Relaxed structures: HgP2

Films of HgP2 with (100) faces were cut to different thicknesses. Each has the bulk's composition, and bare surfaces. The in-plane lattice was held at the bulk's, and all atoms relaxed.

HgP2 (Pna21), relaxed in HSE06:
{"group": "Pna2_1", "cell": {"a": 9.861, "b": 5.432, "c": 5.161}, "sites": [["Hg", "4a", 0.1568, 0.1054, 0.0019], ["P", "4a", 0.0072, 0.7279, 0.157], ["P", "4a", 0.1195, 0.4365, 0.3504]]}

The (100) surface of HgP2 (Pna21), 4.9 Å film, relaxed in HSE06:
6
Lattice="5.4392 0 0 0 5.161 0 0 0 16.0655" pbc="T T F"
P 5.237 4.374 6.666
Hg 3.347 2.75 6.959
P 1.119 3.246 7.962
P 4.32 0.665 8.103
Hg 2.092 0.169 9.107
P 0.202 1.794 9.4

The (100) surface of HgP2 (Pna21), 4.9 Å film, relaxed in PBEsol:
6
Lattice="5.388 0 0 0 5.1257 0 0 0 16.0655" pbc="T T F"
P 5.206 4.348 6.645
Hg 3.331 2.734 6.974
P 1.115 3.217 7.966
P 4.274 0.654 8.1
Hg 2.057 0.171 9.091
P 0.182 1.785 9.421

The (100) surface of HgP2 (Pna21), 4.9 Å film, relaxed in r2SCAN:
6
Lattice="5.446 0 0 0 5.1502 0 0 0 16.0655" pbc="T T F"
P 5.254 4.368 6.658
Hg 3.354 2.747 6.956
P 1.122 3.233 7.956
P 4.324 0.658 8.109
Hg 2.092 0.172 9.11
P 0.192 1.793 9.407

The (100) surface of HgP2 (Pna21), 9.8 Å film, relaxed in HSE06:
12
Lattice="5.4392 0 0 0 5.161 0 0 0 20.9615" pbc="T T F"
P 5.196 4.463 6.642
Hg 3.341 2.79 6.946
P 1.132 3.381 7.938
P 4.21 0.683 8.087
P 0.318 1.734 9.186
Hg 2.121 5.107 9.58
Hg 4.84 2.527 11.382
P 3.038 4.315 11.776
P 1.49 3.264 12.875
P 3.851 0.8 13.023
Hg 0.621 0.21 14.016
P 2.476 1.883 14.32

The (100) surface of HgP2 (Pna21), 9.8 Å film, relaxed in PBEsol:
12
Lattice="5.388 0 0 0 5.1257 0 0 0 20.9615" pbc="T T F"
P 5.153 4.445 6.634
Hg 3.322 2.778 6.97
P 1.128 3.361 7.947
P 4.15 0.672 8.099
P 0.315 1.715 9.206
Hg 2.096 5.064 9.582
Hg 4.79 2.501 11.379
P 3.009 4.278 11.755
P 1.456 3.235 12.862
P 3.822 0.799 13.015
Hg 0.628 0.215 13.991
P 2.459 1.882 14.328

The (100) surface of HgP2 (Pna21), 9.8 Å film, relaxed in r2SCAN:
12
Lattice="5.446 0 0 0 5.1502 0 0 0 20.9615" pbc="T T F"
P 5.211 4.461 6.629
Hg 3.351 2.787 6.941
P 1.139 3.376 7.925
P 4.213 0.675 8.09
P 0.317 1.731 9.18
Hg 2.107 5.089 9.598
Hg 4.83 2.514 11.364
P 3.04 4.306 11.782
P 1.49 3.251 12.871
P 3.862 0.801 13.037
Hg 0.628 0.212 14.021
P 2.488 1.886 14.333

The (100) surface of HgP2 (Pna21), 14.7 Å film, relaxed in HSE06:
18
Lattice="5.4392 0 0 0 5.161 0 0 0 25.8575" pbc="T T F"
P 5.231 4.485 6.626
Hg 3.373 2.815 6.932
P 1.164 3.404 7.925
P 4.245 0.708 8.07
P 0.348 1.76 9.174
Hg 2.157 5.14 9.556
Hg 4.862 2.535 11.377
P 3.069 4.339 11.754
P 1.478 3.343 12.853
P 3.961 0.762 13.005
P 2.37 1.759 14.103
Hg 0.577 5.116 14.481
Hg 3.282 2.559 16.301
P 5.091 4.34 16.684
P 1.194 3.288 17.788
P 4.275 0.824 17.932
Hg 2.066 0.235 18.925
P 0.209 1.905 19.232

The (100) surface of HgP2 (Pna21), 14.7 Å film, relaxed in PBEsol:
18
Lattice="5.388 0 0 0 5.1257 0 0 0 25.8575" pbc="T T F"
P 5.199 4.467 6.631
Hg 3.363 2.804 6.971
P 1.169 3.386 7.95
P 4.195 0.696 8.093
P 0.351 1.742 9.209
Hg 2.142 5.101 9.572
Hg 4.814 2.513 11.385
P 3.049 4.305 11.747
P 1.445 3.32 12.848
P 3.943 0.758 13.01
P 2.339 1.742 14.11
Hg 0.574 5.076 14.472
Hg 3.246 2.538 16.285
P 5.037 4.304 16.649
P 1.193 3.259 17.764
P 4.219 0.823 17.907
Hg 2.026 0.241 18.887
P 0.189 1.904 19.227

The (100) surface of HgP2 (Pna21), 14.7 Å film, relaxed in r2SCAN:
18
Lattice="5.446 0 0 0 5.1502 0 0 0 25.8575" pbc="T T F"
P 5.247 4.483 6.609
Hg 3.384 2.812 6.924
P 1.172 3.4 7.909
P 4.249 0.699 8.069
P 0.346 1.758 9.166
Hg 2.144 5.126 9.569
Hg 4.845 2.525 11.354
P 3.07 4.333 11.756
P 1.471 3.333 12.843
P 3.975 0.758 13.014
P 2.376 1.758 14.102
Hg 0.601 5.1 14.503
Hg 3.302 2.551 16.288
P 5.1 4.333 16.692
P 1.197 3.274 17.788
P 4.274 0.825 17.948
Hg 2.062 0.237 18.933
P 0.199 1.908 19.249

The (100) surface of HgP2 (Pna21), 19.6 Å film, relaxed in HSE06:
24
Lattice="5.4392 0 0 0 5.161 0 0 0 30.7535" pbc="T T F"
P 5.213 4.498 6.61
Hg 3.356 2.827 6.917
P 1.147 3.417 7.91
P 4.228 0.72 8.054
P 0.331 1.772 9.158
Hg 2.14 5.152 9.541
Hg 4.847 2.547 11.362
P 3.052 4.35 11.738
P 1.463 3.354 12.839
P 3.943 0.774 12.988
P 2.357 1.773 14.092
Hg 0.559 5.135 14.458
Hg 3.278 2.555 16.296
P 5.077 4.353 16.662
P 1.223 3.354 17.766
P 4.183 0.773 17.914
P 0.333 1.77 19.015
Hg 2.127 5.127 19.392
Hg 4.859 2.572 21.212
P 3.051 4.353 21.595
P 1.508 3.3 22.699
P 3.867 0.836 22.844
Hg 0.636 0.247 23.837
P 2.493 1.917 24.143

The (100) surface of HgP2 (Pna21), 19.6 Å film, relaxed in PBEsol:
24
Lattice="5.388 0 0 0 5.1257 0 0 0 30.7535" pbc="T T F"
P 5.176 4.48 6.628
Hg 3.34 2.817 6.968
P 1.147 3.399 7.947
P 4.173 0.71 8.091
P 0.33 1.755 9.206
Hg 2.119 5.113 9.57
Hg 4.795 2.525 11.384
P 3.026 4.315 11.744
P 1.425 3.332 12.849
P 3.921 0.768 13.005
P 2.324 1.756 14.112
Hg 0.551 5.1 14.463
Hg 3.245 2.537 16.291
P 5.018 4.319 16.641
P 1.227 3.331 17.749
P 4.119 0.769 17.904
P 0.332 1.752 19.01
Hg 2.101 5.088 19.37
Hg 4.813 2.551 21.183
P 3.024 4.318 21.548
P 1.479 3.272 22.662
P 3.841 0.836 22.807
Hg 0.646 0.254 23.785
P 2.482 1.917 24.125

The (100) surface of HgP2 (Pna21), 19.6 Å film, relaxed in r2SCAN:
24
Lattice="5.446 0 0 0 5.1502 0 0 0 30.7535" pbc="T T F"
P 5.228 4.497 6.59
Hg 3.366 2.825 6.904
P 1.154 3.412 7.889
P 4.23 0.713 8.05
P 0.328 1.771 9.146
Hg 2.124 5.137 9.549
Hg 4.832 2.537 11.338
P 3.052 4.344 11.735
P 1.458 3.344 12.827
P 3.957 0.77 12.992
P 2.366 1.772 14.087
Hg 0.581 5.122 14.472
Hg 3.304 2.547 16.281
P 5.089 4.347 16.666
P 1.234 3.345 17.761
P 4.181 0.769 17.926
P 0.329 1.768 19.018
Hg 2.109 5.112 19.416
Hg 4.847 2.562 21.205
P 3.051 4.346 21.607
P 1.507 3.288 22.703
P 3.877 0.837 22.865
Hg 0.643 0.25 23.85
P 2.505 1.922 24.164
